Relaxed structures: Sn3GeS4Se4

Sheets with different numbers of (0001) layers were taken from layered Sn3GeS4Se4, stacked as in the bulk. Each sheet stands free in vacuum, and its atoms and in-plane lattice relaxed.

A sheet of Sn3GeS4Se4 (P3m1), 1 layer, relaxed in PBE+D3(BJ) (VASP):
12
Lattice="7.3771 0 0 -3.6885 6.3887 0 0 0 16.1195" pbc="T T F"
Se 0.067 2.091 6.536
Se 3.621 2.091 6.536
Se 1.844 5.324 6.508
Se -1.844 5.402 6.536
Ge 1.844 1.065 8.098
Sn 5.533 1.067 8.139
Sn -0.002 4.258 8.139
Sn 3.691 4.258 8.139
S 0.096 0.055 9.554
S 3.593 0.055 9.554
S 1.844 3.084 9.554
S -1.844 3.194 9.615

A sheet of Sn3GeS4Se4 (P3m1), 2 layers, relaxed in PBE+D3(BJ) (VASP):
24
Lattice="7.3839 0 0 -3.692 6.3947 0 0 0 22.0051" pbc="T T F"
Se 0.066 2.093 6.529
Se 3.626 2.093 6.529
Se 1.846 5.329 6.498
Se -1.846 5.405 6.529
Ge 1.846 1.066 8.087
Sn 5.538 1.067 8.128
Sn -0.001 4.263 8.128
Sn 3.693 4.263 8.128
S 0.092 0.053 9.54
S 3.6 0.053 9.54
S 1.846 3.091 9.54
S -1.846 3.197 9.61
Se 0.067 2.093 12.439
Se 3.625 2.093 12.439
Se 1.846 5.329 12.393
Se -1.846 5.406 12.439
Ge 1.846 1.066 13.995
Sn 5.538 1.069 14.033
Sn -0.003 4.261 14.033
Sn 3.695 4.261 14.033
S 0.092 0.053 15.447
S 3.6 0.053 15.447
S 1.846 3.091 15.447
S -1.846 3.197 15.511
